Relaxed structures: In2Ga2NAs3

In In2Ga2NAs3, every In atom was replaced by Al or Sb. Each began in the structure of In2Ga2NAs3, and the atoms and the lattice relaxed within its symmetry.

Al2Ga2NAs3 (P3m1), unstable to distortion according to a learned potential, relaxed in r2SCAN (VASP):
{"group": "P3m1", "cell": {"a": 3.828, "c": 12.478}, "sites": [["Al", "1a", 0, 0, 0.2398], ["Al", "1a", 0, 0, 0.7822], ["As", "1a", 0, 0, 0.4368], ["As", "1c", "2/3", "1/3", 0.1683], ["As", "1c", "2/3", "1/3", 0.7056], ["Ga", "1c", "2/3", "1/3", 0.5108], ["Ga", "1c", "2/3", "1/3", 0.9722], ["N", "1a", 0, 0, 0.9322]]}

Al2Ga2NAs3 (P3m1), unstable to distortion according to a learned potential, relaxed in PBEsol (VASP):
{"group": "P3m1", "cell": {"a": 3.822, "c": 12.504}, "sites": [["Al", "1a", 0, 0, 0.2399], ["Al", "1a", 0, 0, 0.7831], ["As", "1a", 0, 0, 0.4368], ["As", "1c", "2/3", "1/3", 0.1673], ["As", "1c", "2/3", "1/3", 0.7051], ["Ga", "1c", "2/3", "1/3", 0.511], ["Ga", "1c", "2/3", "1/3", 0.9715], ["N", "1a", 0, 0, 0.9332]]}

Sb2Ga2NAs3 (P3m1), unstable to distortion according to a learned potential, relaxed in PBEsol (VASP):
{"group": "P3m1", "cell": {"a": 3.588, "c": 16.869}, "sites": [["As", "1a", 0, 0, 0.4553], ["As", "1c", "2/3", "1/3", 0.1392], ["As", "1c", "2/3", "1/3", 0.6753], ["Ga", "1c", "2/3", "1/3", 0.5268], ["Ga", "1c", "2/3", "1/3", 0.9757], ["N", "1a", 0, 0, 0.969], ["Sb", "1a", 0, 0, 0.2339], ["Sb", "1a", 0, 0, 0.7727]]}
